Relaxed structures: Co2ZrSi2

In Co2ZrSi2, one Zr atom in 5 was replaced by Ag or Cd. All runs used one cell of 25 atoms, in which the atoms and the lattice relaxed.

Co2ZrSi2 (I4/mmm), relaxed in r2SCAN+SOC (our DFT code):
{"group": "I4/mmm", "cell": {"a": 3.719, "c": 9.602}, "sites": [["Co", "4d", 0, 0.5, 0.25], ["Si", "4e", 0, 0, 0.3772], ["Zr", "2a", 0, 0, 0]]}

Ag substituting for Zr in Co2ZrSi2 (I4/mmm), 1 in 5, relaxed in r2SCAN (our DFT code):
{"group": "I4/m", "cell": {"a": 8.335, "c": 9.595}, "sites": [["Ag", "2a", 0, 0, 0], ["Co", "4d", 0, 0.5, 0.25], ["Co", "16i", 0.0994, 0.7994, 0.2479], ["Si", "4e", 0, 0, 0.3771], ["Si", "16i", 0.1019, 0.3012, 0.1241], ["Zr", "8h", 0.0993, 0.2997, 0.5]]}

Ag substituting for Zr in Co2ZrSi2 (I4/mmm), 1 in 5, relaxed in PBEsol (our DFT code):
{"group": "I4/m", "cell": {"a": 8.294, "c": 9.575}, "sites": [["Ag", "2a", 0, 0, 0], ["Co", "4d", 0, 0.5, 0.25], ["Co", "16i", 0.0992, 0.7997, 0.2475], ["Si", "4e", 0, 0, 0.3778], ["Si", "16i", 0.1023, 0.3014, 0.1234], ["Zr", "8h", 0.0989, 0.3001, 0.5]]}

Ag substituting for Zr in Co2ZrSi2 (I4/mmm), 1 in 5, relaxed in BEEF-vdW (VASP):
{"group": "I4/m", "cell": {"a": 8.394, "c": 9.659}, "sites": [["Ag", "2a", 0, 0, 0], ["Co", "4d", 0, 0.5, 0.25], ["Co", "16i", 0.0993, 0.7995, 0.2476], ["Si", "4e", 0, 0, 0.3786], ["Si", "16i", 0.1023, 0.3018, 0.1225], ["Zr", "8h", 0.0995, 0.2998, 0.5]]}

Ag substituting for Zr in Co2ZrSi2 (I4/mmm), 1 in 5, relaxed in r2SCAN+SOC (our DFT code):
{"group": "I4/m", "cell": {"a": 8.334, "c": 9.594}, "sites": [["Ag", "2a", 0, 0, 0], ["Co", "4d", 0, 0.5, 0.25], ["Co", "16i", 0.0994, 0.7994, 0.2479], ["Si", "4e", 0, 0, 0.3772], ["Si", "16i", 0.1019, 0.3013, 0.124], ["Zr", "8h", 0.0992, 0.2995, 0.5]]}

Cd substituting for Zr in Co2ZrSi2 (I4/mmm), 1 in 5, relaxed in r2SCAN (our DFT code):
{"group": "I4/m", "cell": {"a": 8.361, "c": 9.576}, "sites": [["Cd", "2a", 0, 0, 0], ["Co", "4d", 0, 0.5, 0.25], ["Co", "16i", 0.099, 0.8, 0.2452], ["Si", "4e", 0, 0, 0.3767], ["Si", "16i", 0.1035, 0.3046, 0.1241], ["Zr", "8h", 0.101, 0.2986, 0.5]]}

Cd substituting for Zr in Co2ZrSi2 (I4/mmm), 1 in 5, relaxed in PBEsol (our DFT code):
{"group": "I4/m", "cell": {"a": 8.327, "c": 9.549}, "sites": [["Cd", "2a", 0, 0, 0], ["Co", "4d", 0, 0.5, 0.25], ["Co", "16i", 0.0986, 0.8003, 0.2446], ["Si", "4e", 0, 0, 0.3772], ["Si", "16i", 0.1042, 0.305, 0.1237], ["Zr", "8h", 0.1006, 0.2989, 0.5]]}

Cd substituting for Zr in Co2ZrSi2 (I4/mmm), 1 in 5, relaxed in BEEF-vdW (VASP):
{"group": "I4/m", "cell": {"a": 8.425, "c": 9.635}, "sites": [["Cd", "2a", 0, 0, 0], ["Co", "4d", 0, 0.5, 0.25], ["Co", "16i", 0.0988, 0.8002, 0.2448], ["Si", "4e", 0, 0, 0.3782], ["Si", "16i", 0.104, 0.3053, 0.1227], ["Zr", "8h", 0.101, 0.2986, 0.5]]}

Cd substituting for Zr in Co2ZrSi2 (I4/mmm), 1 in 5, relaxed in r2SCAN+SOC (our DFT code):
{"group": "I4/m", "cell": {"a": 8.361, "c": 9.575}, "sites": [["Cd", "2a", 0, 0, 0], ["Co", "4d", 0, 0.5, 0.25], ["Co", "16i", 0.099, 0.8, 0.2452], ["Si", "4e", 0, 0, 0.3768], ["Si", "16i", 0.1035, 0.3046, 0.1241], ["Zr", "8h", 0.101, 0.2984, 0.5]]}
